Magnetic moments of Ca3Fe2W2O12 (Pm)

The starting structure is Materials Project mp-1275790.

Method
VASP relaxed the atoms and the lattice in PBE+U, with PBE PAW potentials (O, Ca_pv, Fe_pv, W_sv), a 520 eV cutoff, Gaussian smearing of 0.05 eV, U = 5.3 eV on Fe d, U = 6.2 eV on W d and 4×4×3 k-points along the computed cell's own vectors. r2SCAN was run once at that geometry, with no U, from the same starting spins. The spins are collinear and spin–orbit coupling is left out, so no moment has an orbital part. An atom's moment is the part within a sphere round it, so the atoms' moments needn't add up to the cell's. In a test, such moments on V to Ni lay typically 0.2 to 0.4 μB from measured ordered moments. In a test, a search of spin orders like the one below ended with antiparallel spins for three in four known antiferromagnets, and with parallel ones for seven in eight ferromagnets.

Computing times, on virtual CPUs of a shared server
Method | k-points | Work | Runs | Total CPU time
PBE+U (VASP) | 4×4×3 | 1 cell of 19 atoms, relaxed | 7 | 95 min
r2SCAN (VASP) | 4×4×3 | 1 cell of 19 atoms, fixed geometry | 1 | 39 min
A total includes any relaxation, mostly from another method's geometry, and further runs for band edges, spin states, other properties or references, whose cells and meshes can differ.

A machine-learned potential finds that the relaxed structure, once disturbed, distorts and gains about 10 meV per atom or more. The PBE+U formation energy is against the pure elements, each relaxed by the same method but with no U on Fe or W. It includes the fitted corrections of Wang et al. (2021) that the Materials Project uses: −0.687 eV for each O, −2.256 eV for each Fe and −4.438 eV for each W. In a test on known compounds, such values lay typically 0.05 eV per atom from measured enthalpies, and over 0.18 in one case of ten. It doesn't show whether the crystal is stable against other compounds.

Results
Net spin moment of the 19-atom cell: PBE+U gives 0.00 μB, r2SCAN gives 0.00 μB
Formation energy: PBE+U gives −2.537 eV/atom
Volume: PBE+U gives 12.38 Å³ per atom

In PBE+U the state given has antiparallel spins that cancel, and a gap at the computed k-points. Its spins started with sizes of 5 μB on Fe. The crystal was first relaxed from a start with parallel spins, and one other pattern of signs was then tried at that geometry. That lay 9 meV per atom of Fe below the first state, so it was relaxed in its turn and is the one given. The first had parallel spins, with a net moment of 10.00 μB for this cell. So small a difference leaves the true order open. The relaxation kept the symmetry of the atoms and their starting spins. Any distortions of under 0.02 Å were then averaged out.

Structure
The crystal is monoclinic, Pm (No. 6), with a = 5.501 Å, b = 5.527 Å, c = 7.735 Å, β = 90.1°. These and the sites are of the conventional cell, and the computed one has 19 atoms.

Element | Site | Position | Spin moment in PBE+U (μB) | Spin moment in r2SCAN (μB)
O | 1b | 0.6047, 1/2, 0.2550 | −0.06 | −0.08
O | 1b | 0.4293, 1/2, 0.7434 | −0.06 | −0.08
O | 1a | 0.9318, 0, 0.2447 | 0.07 | 0.09
O | 1a | 0.0997, 0, 0.7556 | 0.06 | 0.08
O | 2c | 0.2765, 0.2563, 0.4474 | 0.07 | 0.09
O | 2c | 0.7764, 0.2633, 0.5391 | 0.07 | 0.10
O | 2c | 0.7923, 0.2589, 0.9631 | −0.07 | −0.09
O | 2c | 0.2683, 0.2459, 0.0533 | −0.08 | −0.10
Ca | 1a | 0.5071, 0, 0.2503 | 0.00 | 0.00
Ca | 1b | 0.0042, 1/2, 0.7486 | 0.00 | 0.00
Ca | 1b | 0.0283, 1/2, 0.2475 | 0.00 | 0.00
Fe | 1a | 0.0214, 0, 0.5021 | 4.32 | 4.14
Fe | 1b | 0.5194, 1/2, 0.9969 | −4.32 | −4.14
W | 1a | 0.0214, 0, 0.9923 | −0.03 | −0.03
W | 1b | 0.5229, 1/2, 0.5059 | 0.03 | 0.02